Relaxed structures: Sn2WMo2S10

In Sn2WMo2S10, one Sn atom in 4 was replaced by In or Bi. All runs used one cell of 30 atoms, in which the atoms and the lattice relaxed.

In substituting for Sn in Sn2WMo2S10 (P1), 1 in 4, relaxed in r2SCAN+rVV10:
30
Lattice="3.747 -0.0042 6.0877 2.8601 8.6652 -0.032 -7.6502 -0.0184 6.1788" pbc="T T T"
S 0.718 7.062 1.513
S 3.548 8.662 1.502
S 0.923 3.226 1.554
S -1.044 3.248 4.538
S 1.76 5.44 4.525
S 4.436 7.061 4.535
S -1.294 0.011 4.574
S -4.135 1.563 4.602
S 1.587 1.579 4.575
S -1.263 7.042 4.584
W -3.132 -0.007 6.131
Mo -0.29 1.553 6.118
Sn 2.63 3.443 6.102
Sn -0.229 5.181 6.124
Mo -3.141 7.113 6.118
Mo 2.562 7.133 6.081
W 5.439 8.648 6.056
Mo -5.984 1.509 6.151
In -3.065 3.435 6.159
Sn -5.898 5.188 6.152
S 1.62 1.576 7.631
S -1.239 7.042 7.641
S -1.272 0.007 7.669
S -4.112 1.558 7.69
S -0.969 3.247 7.721
S -3.893 5.421 7.715
S 1.826 5.44 7.668
S -0.199 5.417 10.639
S -3.048 3.199 10.672
S -0.386 8.639 10.667

In substituting for Sn in Sn2WMo2S10 (P1), 1 in 4, relaxed in rVV10:
30
Lattice="3.8262 -0.0051 6.0118 2.9265 8.9376 -0.0363 -7.7869 -0.0359 6.0863" pbc="T T T"
S 0.739 7.312 1.522
S 3.607 8.919 1.493
S 0.969 3.238 1.587
S -1.045 3.271 4.426
S 1.828 5.695 4.416
S 4.539 7.305 4.434
S -1.329 0.009 4.486
S -4.202 1.6 4.506
S 1.617 1.589 4.478
S -1.261 7.301 4.476
W -3.211 -0.01 6.044
Mo -0.292 1.595 6.028
Sn 2.693 3.555 6.043
Sn -0.213 5.322 6.039
Mo -3.175 7.315 6.014
Mo 2.619 7.36 5.996
W 5.52 8.913 5.97
Mo -6.097 1.536 6.06
In -3.103 3.538 6.082
Sn -5.995 5.318 6.05
S -1.308 0.01 7.587
S -4.182 1.583 7.62
S 1.649 1.582 7.571
S -3.912 5.622 7.638
S 1.891 5.704 7.615
S -1.244 7.295 7.56
S -0.956 3.273 7.662
S -0.136 5.624 10.441
S -3.073 3.187 10.478
S -0.382 8.885 10.494

Bi substituting for Sn in Sn2WMo2S10 (P1), 1 in 4, relaxed in r2SCAN+rVV10:
30
Lattice="3.7567 -0.0046 6.0612 2.8783 8.8431 -0.038 -7.6723 -0.0319 6.1505" pbc="T T T"
S 0.671 0.007 1.533
S 0.953 3.274 1.542
S 0.719 7.232 1.504
S -0.951 3.252 4.494
S 1.79 5.585 4.487
S -1.253 7.177 4.544
S 4.455 7.229 4.509
S -1.308 -0.005 4.561
S -4.181 1.491 4.568
S 1.616 1.581 4.555
Sn 5.475 5.329 6.032
Mo 2.571 7.276 6.045
W 5.45 8.825 6.029
Mo -6.019 1.506 6.127
Mo -0.282 1.568 6.085
Bi -3.076 3.476 6.14
Sn 2.639 3.506 6.069
Sn -0.199 5.322 6.076
Mo -3.152 7.268 6.092
W -0.295 8.799 6.067
S -1.283 -0.008 7.623
S 1.648 1.586 7.595
S 1.847 5.583 7.628
S -1.226 7.175 7.611
S -4.161 1.473 7.677
S -0.877 3.262 7.69
S -3.947 5.671 7.699
S -3.036 3.23 10.624
S -0.228 5.645 10.583
S -0.394 8.808 10.619

Bi substituting for Sn in Sn2WMo2S10 (P1), 1 in 4, relaxed in rVV10:
30
Lattice="3.8381 -0.0042 6.0002 2.9405 9.1227 -0.0367 -7.8237 -0.0369 6.0794" pbc="T T T"
S 0.732 7.474 1.516
S 3.606 9.119 1.492
S 1.002 3.29 1.581
S -0.959 3.276 4.392
S 1.855 5.87 4.388
S 4.555 7.476 4.429
S -1.357 -0.002 4.489
S -4.265 1.543 4.493
S 1.631 1.579 4.476
S -1.276 7.461 4.464
Mo -0.298 1.607 6.013
Sn 2.707 3.605 6.031
Sn -0.175 5.497 6.006
Mo -3.203 7.493 6.017
Mo 2.624 7.514 5.974
W -0.326 9.096 6
W 5.52 9.092 5.967
Mo -6.143 1.553 6.06
Bi -3.094 3.585 6.084
S -1.329 -0.005 7.557
S -4.247 1.519 7.63
S 1.656 1.576 7.559
S -3.971 5.881 7.648
S 1.902 5.872 7.595
S -1.256 7.453 7.557
S -0.876 3.29 7.653
S -0.17 5.861 10.425
S -3.066 3.239 10.47
S -0.408 9.08 10.492
Sn -2.213 5.447 12.045
